Computed properties of Fe5GaAl2 (P4/mmm)

This crystal was derived from Fe5GaAl2 (I4/mmm) by rearranging the Al and Ga atoms into a pattern of space group P4/mmm.

The geometry is from PBEsol (VASP, 450 eV cutoff) under symmetry constraints. Single-point runs followed with TM (VASP). Values from the machine-learned potential PET-OMat-S follow a separate relaxation.

Computing times, on virtual CPUs of a shared Intel Xeon server
Method | k-points | One run
PBEsol (VASP) | 6×6×6 | not given
TM (VASP) | 6×6×6 | not given
PET-OMat-S | n/a | under 1 s on 1 CPU
PBEsol+DMFT (w2dynamics) | 6×6×6 | 9.4 min on 16 CPUs
One run is the wall time to compute the 16-atom cell from scratch, at fixed geometry with those k-points, plus any analysis of its bands, orbitals and charges, which differs between methods. DMFT's k-points and times are for primitive cells, which can have fewer atoms, and one run covers its bands and all the iterations of its loop.

TM is Tao and Mo's meta-GGA, which comes from an expansion of the density matrix. The density of states is a broadened average over interpolated bands, and can be 20% or more from the value at the Fermi level itself. The spins were started parallel, and another order may lie lower. The k-mesh alone can make changes of about 3% in the density of states, so its trend here is hardly resolved.

The crystal is tetragonal (P4/mmm). Its primitive cell in POSCAR format:
Fe5GaAl2
1.0
0 5.6408 0
5.6375 0 0
0 0 -5.6375
Al Ga Fe
4 2 10
Direct
0.5 0 0
0 0.5 0.5
0 0.5 0
0 0 0.5
0.5 0 0.5
0.5 0.5 0
0 0 0
0.5 0.5 0.5
0.25 0.2495 0.7505
0.75 0.7505 0.2495
0.25 0.7505 0.7505
0.75 0.2495 0.2495
0.25 0.2495 0.2495
0.75 0.7505 0.7505
0.75 0.2495 0.7505
0.25 0.7505 0.2495

At 0 K, PET-OMat-S finds no imaginary vibration at the zone centre.

Property | PBEsol | PET-OMat-S | TM
Formation energy (eV/atom) | −0.225 | −0.181 | n/a
Spin moment per atom (μB) | 0.55 | n/a | 0.51
Volume per atom (Å³) | 11.20 | 11.77 | n/a
Bulk modulus (GPa) | n/a | 89 | n/a
Density of states within 0.4 eV of E_F (states/eV per atom) | 1.05 | n/a | 0.95

It has no band gap in PBEsol, and the states at the Fermi level are mainly Fe d. r2SCAN in the program VASP has no result, as it relaxes the crystal to another structure. Dynamical mean-field theory (PBEsol+DMFT in w2dynamics; U = 6.6 eV and J = 0.82 eV on Fe d) describes the paramagnet at 600 K. Such results depend on U and J. The paramagnet is a metal whose carriers scatter off the localised d electrons of Fe, so no mass enhancement is given. It has unscreened d moments of up to 2.2 μB.